Computed properties of Ti3MoWRh (I4/mmm)

This crystal was derived from Ti3Mo2Rh (P4/mmm) by replacing 50% of the Mo by W in an ordered pattern.

Method
r2SCAN: meta-GGA DFT (VASP), gave the structure
PBEsol: plane-wave DFT (Quantum ESPRESSO), relaxed for itself
PET-OMat-S: machine-learned potential, relaxed for itself
SG4: plane-wave DFT (VASP), relaxed for itself

Computing times, on virtual CPUs of a shared AMD EPYC server
Method | k-points | One run
r2SCAN (VASP) | 7×7×7 | not given
r2SCAN (GPAW) | 7×7×7 | 26 min on 8 CPUs
PBEsol (Quantum ESPRESSO) | 7×7×7 | not given
SG4 (VASP) | 7×7×7 | not given
MS2 (VASP) | 7×7×7 | not given
PET-OMat-S | n/a | under 1 s on 1 CPU
One run is the wall time to compute the 12-atom cell from scratch, at fixed geometry with those k-points, plus any analysis of its bands, orbitals and charges, which differs between methods.

SG4 is a GGA for solids, built on the semiclassical atom's expansion to fourth order. The density of states is a broadened average over interpolated bands, and can be 20% or more from the value at the Fermi level itself.

Structure
The crystal is tetragonal (I4/mmm). Its primitive cell in extended XYZ format, in Å:
12
Lattice="-3.1264 3.1264 0 -3.1264 -3.1264 0 3.1264 0 9.4819" pbc="T T T"
Ti 0 0 0
Ti -3.126 0 0
Ti 0 0 3.17
Ti -3.126 0 3.17
Ti 0 0 6.312
Ti -3.126 0 6.312
W -1.563 -1.563 1.592
W -1.563 -1.563 7.89
Mo -1.563 1.563 1.582
Mo -1.563 1.563 7.9
Rh -1.563 -1.563 4.741
Rh -1.563 1.563 4.741

Properties
Method | Formation energy (eV/atom) | Volume per atom (Å³) | Bulk modulus (GPa) | Density of states within 0.4 eV of E_F (states/eV per atom)
r2SCAN | −0.324 | 15.45 | n/a | 0.97
PBEsol | −0.324 | 15.05 | n/a | 0.97
PET-OMat-S | −0.303 | 15.59 | 179 | n/a
SG4 | −0.306 | 15.10 | n/a | 0.98

It has no band gap in r2SCAN, and the states at the Fermi level are mainly Ti d and Mo d.

Stability
At 0 K, PET-OMat-S finds no imaginary vibration in a supercell of 48 atoms.